Magnetic moments of K2CuMn3F12 (R-3m)

The starting structure is that of Cs2LiV3F12 (R-3m), with V replaced by Mn, Li replaced by Cu, and Cs replaced by K.

VASP relaxed the atoms and the lattice in PBE+U, with PBE PAW potentials (F, K_sv, Mn_pv, Cu), a 520 eV cutoff, Gaussian smearing of 0.05 eV, U = 3.9 eV on Mn d and 4×4×4 k-points along the computed cell's own vectors. r2SCAN was run once at that geometry, with no U, from the same starting spins. The spins are collinear and spin–orbit coupling is left out, so no moment has an orbital part. An atom's moment is the part within a sphere round it, so the atoms' moments needn't add up to the cell's. In a test, such moments on V to Ni lay typically 0.2 to 0.4 μB from measured ordered moments. In a test, a search of spin orders like the one below ended with antiparallel spins for three in four known antiferromagnets, and with parallel ones for seven in eight ferromagnets.

Computing times, on virtual CPUs of a shared server
Method | k-points | Work | Runs | Total CPU time
PBE+U (VASP) | 4×4×4 | 1 cell of 18 atoms, relaxed | 6 | 18 h
r2SCAN (VASP) | 4×4×4 | 1 cell of 18 atoms, fixed geometry | 1 | 2.2 h
A total includes any relaxation, mostly from another method's geometry, and further runs for band edges, spin states, other properties or references, whose cells and meshes can differ.

A machine-learned potential finds that the relaxed structure, once disturbed, distorts and gains about 33 meV per atom or more. In a metal, r2SCAN tends to overstate moments. The PBE+U formation energy is against the pure elements, each relaxed by the same method but with no U on Mn. It includes the fitted corrections of Wang et al. (2021) that the Materials Project uses: −0.462 eV for each F and −1.668 eV for each Mn. In a test on known compounds, such values lay typically 0.05 eV per atom from measured enthalpies, and over 0.18 in one case of ten. It doesn't show whether the crystal is stable against other compounds.

The crystal is trigonal, R-3m (No. 166, hexagonal axes), with a = 7.639 Å, c = 17.696 Å. These and the sites are of the conventional cell, and the computed one has 18 atoms.

Element | Site | Position | Spin moment in PBE+U (μB) | Spin moment in r2SCAN (μB)
F | 18h | 0.1257, 0.2515, 0.1962 | 0.03 | 0.04
F | 18h | 0.2569, 0.1285, 0.0623 | −0.05 | 0.01
K | 6c | 0, 0, 0.3368 | 0.00 | 0.00
Mn | 9d | 0, 1/2, 1/2 | 4.15 | 4.02
Cu | 3a | 0, 0, 0 | −0.68 | 0.32

Property | Method and value
Net spin moment of the 18-atom cell | PBE+U gives 12.00 μB, r2SCAN gives 13.12 μB
Formation energy | PBE+U gives −2.733 eV/atom
Volume | PBE+U gives 16.56 Å³ per atom

In PBE+U the state given has antiparallel spins that don't cancel, and no gap or one of under 0.1 eV. Its spins started with sizes of 5 μB on Mn and 1 μB on Cu. The crystal was first relaxed from a start with parallel spins, and two other patterns of signs were then tried at that geometry. The first state is the one given. The nearest other had antiparallel spins that don't cancel, with a net moment of 3.88 μB for this cell, and lay 21 meV per atom of Cu or Mn above it. An order that wasn't tried may lie lower. The relaxation kept the symmetry of the atoms and their starting spins. Any distortions of under 0.02 Å were then averaged out. r2SCAN reached another spin state than PBE+U did.